Ni5PTe2 (I4/mmm)

This crystal was derived from Ni5AsTe2 (I4/mmm) by replacing As by P.

How was it computed?
The geometry is from r2SCAN+rVV10 (our DFT code, 500 eV cutoff) under symmetry constraints. Single-point runs followed with the hybrid HSE06 (our DFT code) and the hybrid HISS (our DFT code). Values from rVV10 (our DFT code) follow a separate relaxation.

Computing times, on virtual CPUs of a shared AMD EPYC server
Method | k-points | One run
r2SCAN+rVV10 (our DFT code) | 9×9×9 | 77 s on 1 CPU
rVV10 (our DFT code) | 9×9×9 | 57 s on 1 CPU
r2SCAN (our DFT code) | 9×9×9 | 48 s on 1 CPU
HISS (our DFT code) | 7×7×7 | 85 s on 8 CPUs
HSE06 (our DFT code) | 7×7×7 | 71 s on 8 CPUs
PBEsol+DMFT (w2dynamics) | 10×10×10 | not given
One run is the wall time to compute the 8-atom cell from scratch, at fixed geometry with those k-points, plus any analysis of its bands, orbitals and charges, which differs between methods. DMFT's k-points and times are for primitive cells, which can have fewer atoms, and one run covers its bands and all the iterations of its loop.

A machine-learned potential finds that this structure, once disturbed, distorts and gains at least 37 meV per atom. The properties listed below are for a state with no moment on Ni. The formation energy's elemental references include orthorhombic P. HSE06 tends to make a metal's bands too wide and its moments too large, so a GGA is often nearer to measurement. HISS tends to make a metal's bands too wide and its moments too large, so a GGA is often nearer to measurement. HISS is a doubly range-separated hybrid on PBE, with exact exchange only at middle range. The density of states is a broadened average over interpolated bands, and can be 20% or more from the value at the Fermi level itself.

Where are the atoms?
The crystal is tetragonal, I4/mmm (No. 139), with a = 3.802 Å, c = 17.755 Å. Its sites are Ni 2a (0, 0, 0), 8g (0, 1/2, 0.0778); P 2b (0, 0, 1/2); Te 4e (0, 0, 0.1702).

What does the calculation predict?
Property | Method and value
Formation energy (eV/atom) | r2SCAN+rVV10 gives −0.260, rVV10 gives −0.184
Volume per atom (Å³) | r2SCAN+rVV10 gives 16.04, rVV10 gives 16.88
Bulk modulus (GPa) | rVV10 gives 47
Density of states at E_F (states/eV per atom) | r2SCAN+rVV10 gives 0.58, HSE06 gives 0.36, rVV10 gives 0.68, HISS gives 0.34
Shear modulus (GPa) | rVV10 gives 22
Highest phonon at Γ (cm⁻¹) | r2SCAN+rVV10 gives 322, rVV10 gives 299

It has no band gap in r2SCAN+rVV10, and the states at the Fermi level are mainly Ni d and Te p. It has none in HISS or HSE06 either. Local-orbital LDA in the program SIESTA disagrees on the volume per atom, giving 14.82 Å³. Dynamical mean-field theory (PBEsol+DMFT in w2dynamics; U = 8.5 eV and J = 0.93 eV on Ni d; a static U of 2 eV on P p and 2 eV on Te p) describes the paramagnet at 600 K. Such results depend on U and J, and some true Mott insulators stay metals. The paramagnet is a Fermi liquid. It has a mass enhancement of 1.3 and no large unscreened d moment.

What is known of its stability?
At 0 K, r2SCAN+rVV10 finds no imaginary vibration at the zone centre.